Relaxed structures: GeSi3O8

In GeSi3O8, every Ge atom was replaced by Ti, Zr or Sn. Each began in the structure of GeSi3O8, and the atoms and the lattice relaxed within its symmetry.

TiSi3O8 (C2), relaxed in PBEsol (VASP):
{"group": "C2", "cell": {"a": 7.474, "b": 7.515, "c": 7.442, "beta": 90.17}, "sites": [["O", "4c", 0.0775, 0.1474, 0.1855], ["O", "4c", 0.1117, 0.8434, 0.3623], ["O", "4c", 0.1378, 0.5926, 0.6072], ["O", "4c", 0.1784, 0.4165, 0.9138], ["Si", "2b", 0, 0.7201, 0.5], ["Si", "4c", 0.2189, 0.9998, 0.2595], ["Ti", "2a", 0, 0.2806, 0]]}
